NbVPt6 (P4/mmm)

NbVPt6 was derived from NbCrPt6 (P4/mmm) by replacing Cr by V.

How was it computed?
We optimised the atoms and lattice with plane-wave PBEsol in GPAW, keeping the symmetry. We then ran r2SCAN+SOC (VASP) on the result. For comparison we relaxed it with the machine-learned potential MACE-MPA-0 and r2SCAN (VASP).

Computing times, on virtual CPUs of a shared Intel Xeon server
Method | k-points | One run
PBEsol (GPAW) | 9×9×5 | 2.7 min on 8 CPUs
r2SCAN (VASP) | 9×9×5 | not given
r2SCAN+SOC (VASP) | 9×9×5 | not given
MVS (VASP) | 9×9×5 | not given
MACE-MPA-0 | n/a | under 1 s on 1 CPU
PBEsol+DMFT (w2dynamics) | 10×10×6 | not given
One run is the wall time to compute the 8-atom cell from scratch, at fixed geometry with those k-points, plus any analysis of its bands, orbitals and charges, which differs between methods. DMFT's k-points and times are for primitive cells, which can have fewer atoms, and one run covers its bands and all the iterations of its loop.

The density of states is a broadened average over interpolated bands, and can be 20% or more from the value at the Fermi level itself. The spins were started parallel, and another order may lie lower.

Where are the atoms?
The crystal is tetragonal (P4/mmm). Its primitive cell in POSCAR format:
NbVPt6
1.0
3.9205 0 0
0 3.9205 0
0 0 7.8186
V Nb Pt
1 1 6
Direct
0 0 0.5
0 0 0
0.5 0.5 0
0.5 0.5 0.5
0 0.5 0.2504
0 0.5 0.7496
0.5 0 0.2504
0.5 0 0.7496

What is known of its stability?
At 0 K, MACE-MPA-0 finds no imaginary vibration in a supercell of 32 atoms.

What does the calculation predict?
Formation energy (eV/atom): PBEsol gives −0.508, MACE-MPA-0 gives −0.506, r2SCAN gives −0.592
Spin moment per atom (μB): PBEsol gives 0.27, r2SCAN+SOC gives 0.27, r2SCAN gives 0.27
Volume per atom (Å³): PBEsol gives 15.02, MACE-MPA-0 gives 15.58, r2SCAN gives 15.36
Bulk modulus (GPa): MACE-MPA-0 gives 253
Density of states at E_F (states/eV per atom): PBEsol gives 0.95, r2SCAN+SOC gives 0.58, r2SCAN gives 0.54

It has no band gap in PBEsol, and the states at the Fermi level are mainly V d and Pt d. Dynamical mean-field theory (PBEsol+DMFT in w2dynamics; U = 3 eV and J = 0.48 eV on Nb d; U = 4.9 eV and J = 0.64 eV on V d) describes the paramagnet at 600 K. Such results depend on U and J. The paramagnet is a metal whose carriers scatter strongly off the large moments of V, so no mass enhancement is given. It has unscreened d moments of up to 2.1 μB.